Crystal record: Sc2YS (R-3m)

This crystal was modelled from Sc2BiS (R-3m) by replacing Bi by Y.

r2SCAN: meta-GGA DFT (our DFT code), gave the structure
HSE06: hybrid DFT (our DFT code), relaxed for itself
PBEsol: plane-wave DFT (our DFT code), relaxed for itself
SevenNet-l3i5: machine-learned potential, relaxed for itself

Computing times, on virtual CPUs of a shared AMD EPYC server
Method | k-points | One run
r2SCAN (our DFT code) | 10×10×10 | 44 s on 1 CPU
PBEsol (our DFT code) | 10×10×10 | 31 s on 1 CPU
r2SCAN+SOC (VASP) | 10×10×10 | not given
SCAN (VASP) | 10×10×10 | not given
HSE06 (our DFT code) | 8×8×8 | 30 s on 4 CPUs
SevenNet-l3i5 | n/a | under 1 s on 1 CPU
One run is the wall time to compute the 4-atom cell from scratch, at fixed geometry with those k-points, plus any analysis of its bands, orbitals and charges, which differs between methods.

The cell's proportions changed by 42% as it relaxed. The formation energy's elemental references include the S8 molecule. HSE06 tends to make a metal's bands too wide and its moments too large, so a GGA is often nearer to measurement. The density of states is a broadened average over interpolated bands, and can be 20% or more from the value at the Fermi level itself.

{"space_group": "R-3m (No. 166, hexagonal axes)", "abc_angstrom": [3.555, 3.555, 26.332], "angles": [90, 90, 120], "sites": [["S", "3b", 0, 0, 0.5], ["Sc", "6c", 0, 0, 0.2249], ["Y", "3a", 0, 0, 0]]}

At 0 K, PBEsol finds no imaginary vibration at the zone centre.

Property | Method and value
Formation energy (eV/atom) | r2SCAN gives −1.032, HSE06 gives −0.992, PBEsol gives −0.970, SevenNet-l3i5 gives −0.859
Volume per atom (Å³) | r2SCAN gives 24.02, HSE06 gives 23.97, PBEsol gives 22.86, SevenNet-l3i5 gives 23.96
Bulk modulus (GPa) | r2SCAN gives 61, HSE06 gives 63, PBEsol gives 61, SevenNet-l3i5 gives 55
Density of states at E_F (states/eV per atom) | r2SCAN gives 1.21, HSE06 gives 0.84, PBEsol gives 1.32
Shear modulus (GPa) | r2SCAN gives 27, HSE06 gives 30, PBEsol gives 28, SevenNet-l3i5 gives 21
Debye temperature from elasticity (K) | r2SCAN gives 314, HSE06 gives 333, PBEsol gives 316, SevenNet-l3i5 gives 280
Highest phonon at Γ (cm⁻¹) | HSE06 gives 324, PBEsol gives 341, SevenNet-l3i5 gives 220

It has no band gap in r2SCAN, and the states at the Fermi level are mainly Sc d and Y d. It has none in HSE06 either.